Orthorhombic Ba4Mg2In2SiGe3 from first principles

Ba4Mg2In2SiGe3 was derived from Ba2MgInGe2 (Pm; itself made from BaInGe by substitution) by replacing 25% of the Ge by Si in an ordered pattern.

We optimised the atoms and lattice with plane-wave PBEsol, keeping the symmetry. For comparison we relaxed it with the machine-learned potential PET-MAD-S 1.6 and r2SCAN.

Computing times, on virtual CPUs of a shared Intel Xeon (Granite Rapids) server
Method | k-points | One run
PBEsol | 5×5×5 | 79 s on 1 CPU
r2SCAN | 5×5×5 | 77 s on 2 CPUs
PET-MAD-S 1.6 | n/a | under 1 s on 1 CPU
One run is the wall time to compute the 12-atom cell from scratch, at fixed geometry with those k-points, plus any analysis of its bands, orbitals and charges, which differs between methods.

The density of states is a broadened average over interpolated bands, and can be 20% or more from the value at the Fermi level itself.

The crystal is orthorhombic (Fmm2). Its primitive cell in fractional coordinates:
a, b, c = 6.753, 6.753, 9.185 Å; α, β, γ = 109.93°, 109.93°, 94.16°
Mg 0.6618 0.1618 0.8275
Mg 0.1657 0.6657 0.8275
Si 0.3349 0.8349 0.6697
Ge 0.8368 0.3368 0.6735
Ge 0.3307 0.8307 0.1619
Ge 0.8312 0.3312 0.1619
In 0.1702 0.6702 0.3404
In 0.6694 0.1694 0.3387
Ba 0.2518 0.2527 0.0045
Ba 0.7527 0.7518 0.0045
Ba 0.7474 0.7474 0.4949
Ba 0.2474 0.2474 0.4949

At 0 K, PET-MAD-S 1.6 finds no imaginary vibration in a supercell of 48 atoms.

Formation energy (eV/atom): PBEsol gives −0.454, PET-MAD-S 1.6 gives −0.561, r2SCAN gives −0.538
Volume per atom (Å³): PBEsol gives 30.13, PET-MAD-S 1.6 gives 31.10, r2SCAN gives 31.34
Bulk modulus (GPa): PET-MAD-S 1.6 gives 38
Density of states within 0.4 eV of E_F (states/eV per atom): PBEsol gives 0.48, r2SCAN gives 0.42

It has no band gap in PBEsol.